Relaxed structures: TiTaSi2

Biaxial strain was applied to TiTaSi2 in the (010) plane. Positive strain is tensile. Indices refer to the conventional cell of the ordered crystal (Immm). The atoms and the rest of the lattice relaxed, so that the only stress is the imposed one.

TiTaSi2 (Immm), +1% biaxial strain in the (010) plane, relaxed in PBE (VASP):
{"group": "Immm", "cell": {"a": 3.607, "b": 4.514, "c": 7.595}, "sites": [["Si", "4j", 0, 0.5, 0.2545], ["Ta", "2c", 0, 0, 0.5], ["Ti", "2a", 0, 0, 0]]}

TiTaSi2 (Immm), +2% biaxial strain in the (010) plane, relaxed in PBE (VASP):
{"group": "Immm", "cell": {"a": 3.642, "b": 4.466, "c": 7.671}, "sites": [["Si", "4j", 0, 0.5, 0.254], ["Ta", "2c", 0, 0, 0.5], ["Ti", "2a", 0, 0, 0]]}

TiTaSi2 (Immm), +3% biaxial strain in the (010) plane, relaxed in PBE (VASP):
{"group": "Immm", "cell": {"a": 3.678, "b": 4.407, "c": 7.746}, "sites": [["Si", "4j", 0, 0.5, 0.2536], ["Ta", "2c", 0, 0, 0.5], ["Ti", "2a", 0, 0, 0]]}

TiTaSi2 (Immm), +3% biaxial strain in the (010) plane, other dimensions held, relaxed in PBE (VASP):
{"group": "Immm", "cell": {"a": 3.678, "b": 4.553, "c": 7.746}, "sites": [["Si", "4j", 0, 0.5, 0.2539], ["Ta", "2c", 0, 0, 0.5], ["Ti", "2a", 0, 0, 0]]}
